Crystal record: Gd2AgC10 (Cmmm)

The starting structure is that of Gd2NiB10 (Pbam), with Ni replaced by Ag, and B replaced by C.

VASP relaxed the atoms and the lattice in PBE+U, with PBE PAW potentials (C, Ag, Gd), a 520 eV cutoff, Gaussian smearing of 0.1 eV, U = 6 eV on Gd f and 5×2×8 k-points along the computed cell's own vectors. The spins are collinear and spin–orbit coupling is left out, so no moment has an orbital part. An atom's moment is the part within a sphere round it, so the atoms' moments needn't add up to the cell's. In a test, a search of spin orders like the one below ended with antiparallel spins for three in four known antiferromagnets, and with parallel ones for seven in eight ferromagnets.

Computing times, on virtual CPUs of a shared server
Method | k-points | Work | Runs | Total CPU time
PBE+U (VASP) | 5×2×8 | 1 cell of 26 atoms, relaxed | 7 | 17 h
A total includes any relaxation, mostly from another method's geometry, and further runs for band edges, spin states, other properties or references, whose cells and meshes can differ.

The atoms moved far, or the cell changed much in shape, as it relaxed. So its bonds may not be those of the starting structure. The PBE+U formation energy is against the pure elements, each relaxed by the same method, and has no fitted corrections. In a test on known compounds, such values lay typically 0.05 eV per atom from measured enthalpies, and over 0.18 in one case of ten.

The crystal is orthorhombic (Cmmm). Its 26-atom cell in POSCAR format:
Gd2AgC10
1.0
5.4115 0 0
0 16.0646 0
0 0 3.4447
C Ag Gd
20 2 4
Direct
0.379 0 0
0.621 0 0
0.121 0.5 0
0.879 0.5 0
0.2031 0.2043 0
0.7969 0.7957 0
0.2969 0.7043 0
0.7031 0.2957 0
0.7969 0.2043 0
0.2031 0.7957 0
0.7031 0.7043 0
0.2969 0.2957 0
0 0.1974 0.3036
0 0.8026 0.6964
0 0.8026 0.3036
0.5 0.6974 0.6964
0 0.1974 0.6964
0.5 0.3026 0.3036
0.5 0.3026 0.6964
0.5 0.6974 0.3036
0 0 0
0.5 0.5 0
0 0.3748 0.5
0 0.6252 0.5
0.5 0.8748 0.5
0.5 0.1252 0.5

Spin moments in μB, in the same order of atoms:
PBE+U: 0.00 0.00 0.00 0.00 0.02 −0.02 0.02 −0.02 0.02 −0.02 0.02 −0.02 0.00 0.00 0.00 0.00 0.00 0.00 0.00 0.00 0.00 0.00 6.88 −6.88 6.88 −6.88

Property | Method and value
Net spin moment of the 26-atom cell | PBE+U gives 0.00 μB
Formation energy | PBE+U gives 0.451 eV/atom
Volume | PBE+U gives 11.52 Å³ per atom

In PBE+U the state given has antiparallel spins that cancel, and no gap or one of under 0.1 eV. Its spins started with sizes of 7 μB on Gd. The crystal was first relaxed from a start with parallel spins, and two other patterns of signs were then tried at that geometry. The lower lay 6 meV per atom of Gd below the first state, so it was relaxed in its turn and is the one given. The first had parallel spins, with a net moment of 28.17 μB for this cell. So small a difference leaves the true order open. The relaxation kept the symmetry of the atoms and their starting spins. Any distortions of under 0.02 Å were then averaged out. The crystal started in the space group Pbam and ended in Cmmm. That change may belong to this one state at 0 K, and need not be seen in a sample.

As the formation energy is positive, the crystal is unstable against its elements in this method.